Relaxed structures: Ti3C2Ge

In Ti3C2Ge, every Ge atom was replaced by Al, Si or Sn. Each began in the structure of Ti3C2Ge, and the atoms and the lattice relaxed within its symmetry.

Ti3C2Sn (P63/mmc), relaxed in r2SCAN (VASP):
{"group": "P6_3/mmc", "cell": {"a": 3.14, "c": 18.689}, "sites": [["C", "4f", "1/3", "2/3", 0.5685], ["Sn", "2b", 0, 0, 0.25], ["Ti", "2a", 0, 0, 0], ["Ti", "4f", "1/3", "2/3", 0.1248]]}

Ti3C2Sn (P63/mmc), relaxed in PBE (GPAW):
{"group": "P6_3/mmc", "cell": {"a": 3.146, "c": 18.734}, "sites": [["C", "4f", "1/3", "2/3", 0.5682], ["Sn", "2b", 0, 0, 0.25], ["Ti", "2a", 0, 0, 0], ["Ti", "4f", "1/3", "2/3", 0.1244]]}

Ti3C2Sn (P63/mmc), held on the lattice of Ti3C2Ge, relaxed in r2SCAN (VASP):
{"group": "P6_3/mmc", "cell": {"a": 3.093, "c": 17.82}, "sites": [["C", "4f", "1/3", "2/3", 0.5693], ["Sn", "2b", 0, 0, 0.25], ["Ti", "2a", 0, 0, 0], ["Ti", "4f", "1/3", "2/3", 0.1272]]}

Ti3C2Sn (P63/mmc), held on the lattice of Ti3C2Ge, relaxed in PBEsol (VASP):
{"group": "P6_3/mmc", "cell": {"a": 3.064, "c": 17.722}, "sites": [["C", "4f", "1/3", "2/3", 0.569], ["Sn", "2b", 0, 0, 0.25], ["Ti", "2a", 0, 0, 0], ["Ti", "4f", "1/3", "2/3", 0.1271]]}

Ti3C2Sn (P63/mmc), held on the lattice of Ti3C2Ge, relaxed in PBE (GPAW):
{"group": "P6_3/mmc", "cell": {"a": 3.096, "c": 17.913}, "sites": [["C", "4f", "1/3", "2/3", 0.569], ["Sn", "2b", 0, 0, 0.25], ["Ti", "2a", 0, 0, 0], ["Ti", "4f", "1/3", "2/3", 0.1268]]}
